Ca2Al7GaO14 (P1)

Ca2Al7GaO14 was built from CaGa4O7 (C2/c) by replacing 87.5% of the Ga by Al in an ordered pattern.

The geometry is from PBE (our DFT code, 420 eV cutoff). Single-point runs followed with the hybrid HSE06@PBE (GPAW). Values from the machine-learned potential MACE-MPA-0+D3(BJ) follow a separate relaxation.

Computing times, on virtual CPUs of a shared Intel Xeon (Granite Rapids) server
Method | k-points | One run
PBE (our DFT code) | 4×3×3 | 71 s on 1 CPU
HSE06@PBE (GPAW) | 2×2×2 | not given
MACE-MPA-0+D3(BJ) | n/a | 1.1 s on 1 CPU
One run is the wall time to compute the 24-atom cell from scratch, at fixed geometry with those k-points, plus any analysis of its bands, orbitals and charges, which differs between methods.

The crystal is triclinic (P1). Its primitive cell in extended XYZ format, in Å:
24
Lattice="-1.1951 0.8385 5.3173 2.7779 -7.4303 -0.0856 7.8918 -0.0267 -0.0808" pbc="T T T"
O 2.623 -6.912 1.252
O 6.842 0.382 3.935
O 4.523 -5.933 3.331
O 1.769 -4.017 4.441
O 4.993 -0.698 1.787
O 7.701 -2.679 0.648
O 3.294 -1.71 4.87
O 6.151 -3.708 2.947
O 6.19 -4.971 0.301
O 3.3 -2.892 2.198
O 1.066 -1.369 3.121
O 7.218 -5.645 4.758
O 8.366 -5.272 2.119
O 2.316 -0.917 0.374
Ca 5.454 -1.655 3.885
Ca 4.023 -4.95 1.242
Al 5.664 -4.902 4.175
Al 2.331 -2.562 3.64
Al 0.713 0.195 3.943
Al 8.792 -5.477 3.882
Al 8.747 -6.776 1.205
Al 7.127 -4.088 1.525
Al 3.825 -1.721 0.968
Ga 0.666 -1.144 1.266

Property | PBE | HSE06@PBE | MACE-MPA-0+D3(BJ)
Band gap (eV) | 3.77 | 5.45 | n/a
Formation energy (eV/atom) | −2.912 | n/a | −3.136
Volume per atom (Å³) | 12.93 | n/a | 12.70
Bulk modulus (GPa) | 110 | n/a | 111

In PBE the gap is direct. r2SCAN+D4 in our DFT code has no result, as its dispersion term jumps near this geometry.

At 0 K, PBE finds no imaginary vibration at the zone centre.